Relaxed structures: Eu2SiS4

The amount of Lu in Eu2SiS4 was varied, by putting it in place of one Eu atom (site 2 of 2) in cells of 28 and 14 atoms. In each cell the atoms and the lattice relaxed.

Eu2SiS4 (P21/m), spin-polarized, relaxed in HSE06:
{"group": "P2_1/m", "cell": {"a": 6.585, "b": 6.62, "c": 8.189, "beta": 108.12}, "sites": [["Eu", "2e", 0.2172, 0.25, 0.0491], ["Eu", "2e", 0.2713, 0.25, 0.5692], ["S", "2e", 0.3904, 0.75, 0.0644], ["S", "2e", 0.4185, 0.75, 0.6347], ["S", "4f", 0.0111, 0.5015, 0.7384], ["Si", "2e", 0.224, 0.75, 0.7983]]}

Eu2SiS4 (P21/m), spin-polarized, relaxed in r2SCANh:
{"group": "P2_1/m", "cell": {"a": 6.551, "b": 6.594, "c": 8.147, "beta": 108.19}, "sites": [["Eu", "2e", 0.2164, 0.25, 0.0491], ["Eu", "2e", 0.2734, 0.25, 0.5701], ["S", "2e", 0.3904, 0.75, 0.0654], ["S", "2e", 0.4179, 0.75, 0.6335], ["S", "4f", 0.009, 0.5007, 0.7378], ["Si", "2e", 0.2225, 0.75, 0.7977]]}

Lu substituting for Eu (site 2 of 2) in Eu2SiS4 (P21/m), 12.5% Lu, spin-polarized, relaxed in PBEsol:
28
Lattice="-3.9476 0 -7.4055 6.4178 6.3697 0.0745 6.4178 -6.3697 0.0745" pbc="T T T"
Eu 3.822 -4.777 -6.859
Eu 3.837 1.592 -6.89
S -1.578 -1.668 -6.773
S 4.84 -1.517 -6.699
Si 0.457 1.592 -5.903
Si 6.909 1.592 -5.834
S 1.764 -0.025 -5.458
S 1.764 3.21 -5.458
S 1.829 -3.199 -5.376
S 8.247 0.015 -5.301
S 5.256 -4.777 -4.358
S 5.301 1.592 -4.419
Eu -0.298 -1.604 -4.167
Eu 6.12 -1.581 -4.092
Eu 2.727 1.592 -3.197
Lu 9.122 1.592 -3.101
S 3.577 -1.894 -2.793
S 9.995 -1.291 -2.718
S 0.709 0.008 -1.882
S 7.093 0.091 -1.862
S 7.093 3.094 -1.862
S 7.127 -3.193 -1.808
Si 1.949 -1.653 -1.445
Si 8.367 -1.532 -1.371
S 4.044 1.592 -0.608
S 10.543 1.592 -0.572
Eu 5.117 -1.64 -0.357
Eu 5.117 4.825 -0.357

Lu substituting for Eu (site 2 of 2) in Eu2SiS4 (P21/m), 12.5% Lu, spin-polarized, relaxed in r2SCAN:
28
Lattice="-4.0451 0 -7.5635 6.5551 6.5107 0.0874 6.5551 -6.5107 0.0874" pbc="T T T"
Eu 3.884 1.628 -7.052
Eu 3.849 -4.883 -7.023
S -1.631 -1.721 -6.98
S 4.924 -1.534 -6.893
Si 0.47 1.628 -6.007
Si 7.078 1.628 -5.901
S 1.755 -0.002 -5.564
S 1.755 3.258 -5.564
S 1.834 -3.292 -5.449
S 8.389 0.037 -5.362
S 5.411 1.628 -4.578
S 5.36 -4.883 -4.529
Eu -0.346 -1.633 -4.267
Eu 6.209 -1.622 -4.18
Eu 2.81 1.628 -3.252
Lu 9.283 1.628 -3.16
S 3.65 -1.965 -2.782
S 10.206 -1.29 -2.694
S 0.779 -0.034 -1.935
S 7.274 0.078 -1.904
S 7.274 3.177 -1.904
S 7.334 -3.221 -1.848
Si 1.988 -1.713 -1.485
Si 8.543 -1.542 -1.398
S 4.108 1.628 -0.529
S 10.791 1.628 -0.452
Eu 5.243 -1.695 -0.333
Eu 5.243 4.951 -0.333

Lu substituting for Eu (site 2 of 2) in Eu2SiS4 (P21/m), 25% Lu, spin-polarized, relaxed in PBEsol:
14
Lattice="0 -6.3422 0 -6.3065 0 0.0009 2.5153 0 -7.3558" pbc="T T T"
Eu -2.384 -4.757 -6.864
S -1.447 -1.586 -6.745
Si 0.391 -4.757 -5.966
S 1.803 -6.307 -5.411
S 1.803 -3.206 -5.411
S -1.181 -4.757 -4.223
Eu -0.242 -1.586 -4.154
Lu -3.62 -4.757 -3.234
S -2.737 -1.586 -2.851
S -5.571 -6.279 -1.923
S -5.571 -3.235 -1.923
Si -4.327 -1.586 -1.477
S -2.246 -4.757 -0.903
Eu -1.211 -1.586 -0.4

Lu substituting for Eu (site 2 of 2) in Eu2SiS4 (P21/m), 25% Lu, spin-polarized, relaxed in r2SCAN:
14
Lattice="0 -6.4915 0 -6.4174 0 0.0292 2.5925 0 -7.5057" pbc="T T T"
Eu -2.398 -4.869 -6.986
S -1.432 -1.623 -6.929
Si 0.441 -4.869 -6.102
S 1.816 -6.432 -5.502
S 1.816 -3.305 -5.502
S -1.242 -4.869 -4.305
Eu -0.282 -1.623 -4.245
Lu -3.654 -4.869 -3.274
S -2.768 -1.623 -2.828
S -5.608 -6.451 -1.949
S -5.608 -3.287 -1.949
Si -4.39 -1.623 -1.506
S -2.274 -4.869 -0.88
Eu -1.191 -1.623 -0.378
